Computed properties of GeZn4O5 (R3m)

GeZn4O5 was modelled from CdZn4O5 (R3m; itself made from ZnO by substitution) by replacing Cd by Ge.

We optimised the atoms and lattice with plane-wave PBE in VASP, keeping the symmetry. For comparison we relaxed it with the machine-learned potential SevenNet-0 and r2SCAN (VASP).

Computing times, on virtual CPUs of a shared server
Method | k-points | One run
PBE (VASP) | 9×9×9 | 4.3 min on 2 CPUs
r2SCAN (VASP) | 9×9×9 | 3.7 min on 16 CPUs
SevenNet-0 | n/a | under 1 s on 1 CPU
One run is the wall time to compute the 10-atom cell from scratch, at fixed geometry with those k-points, plus any analysis of its bands, orbitals and charges, which differs between methods.

A machine-learned potential finds that this structure, once disturbed, distorts and gains at least 54 meV per atom.

The crystal is trigonal (R3m). Its primitive cell in fractional coordinates:
a, b, c = 3.293, 3.293, 14.129 Å; α, β, γ = 90°, 96.69°, 120°
O 0.6928 0.3464 0.0392
O 0.4849 0.7425 0.2274
O 0.3143 0.1571 0.4714
O 0.1071 0.5535 0.6606
O 0.9 0.95 0.8501
Zn 0.9972 0.9986 0.9958
Zn 0.7897 0.3948 0.1845
Zn 0.4116 0.2058 0.6174
Zn 0.2043 0.6022 0.8065
Ge 0.5981 0.7991 0.3972

Zn has 4 O at 1.99 to 2.04 Å; Ge has 4 O at 2.17 to 2.38 Å.

Property | Method and value
Band gap (eV) | PBE gives 0.29, r2SCAN gives 0.74
Formation energy (eV/atom) | PBE gives −1.258, SevenNet-0 gives −1.314
Volume per atom (Å³) | PBE gives 13.14, SevenNet-0 gives 13.10, r2SCAN gives 12.61

At 0 K, SevenNet-0 finds a vibration that is very soft or unstable.